Relaxed structures: S

In pure S, every S atom was replaced by O or Se. Each began in the structure of S, and the atoms and the lattice relaxed within its symmetry.

S (Cmcm), relaxed in BLYP+D3(BJ) (SIESTA) (doubtful: it relaxed to a cell whose proportions differ from the given one's by over 8%):
{"group": "Cmcm", "cell": {"a": 9.43, "b": 5.003, "c": 3.923}, "sites": [["S", "8g", 0.1025, 0.1993, 0.75]]}

O (Cmcm), relaxed in HSE06+D3 (VASP):
{"group": "Cmcm", "cell": {"a": 7.707, "b": 4.277, "c": 2.998}, "sites": [["O", "8g", 0.0783, 0.167, 0.75]]}

O (Cmcm), relaxed in rev-vdW-DF2 (VASP):
{"group": "Cmcm", "cell": {"a": 7.508, "b": 4.089, "c": 3.048}, "sites": [["O", "8g", 0.0821, 0.1821, 0.75]]}

O (Cmcm), relaxed in r2SCAN+D3(BJ) (VASP):
{"group": "Cmcm", "cell": {"a": 7.407, "b": 4.066, "c": 3.0}, "sites": [["O", "8g", 0.0825, 0.1819, 0.75]]}

O (Cmcm), relaxed in BLYP+D3(BJ) (SIESTA):
{"group": "Cmcm", "cell": {"a": 7.501, "b": 4.125, "c": 3.114}, "sites": [["O", "8g", 0.0832, 0.1821, 0.75]]}

Se (Cmcm), unstable to distortion according to a learned potential, relaxed in BLYP+D3(BJ) (SIESTA) (doubtful: it relaxed to a cell whose proportions differ from the given one's by over 8%):
{"group": "Cmcm", "cell": {"a": 10.025, "b": 5.381, "c": 4.223}, "sites": [["Se", "8g", 0.1118, 0.2064, 0.75]]}
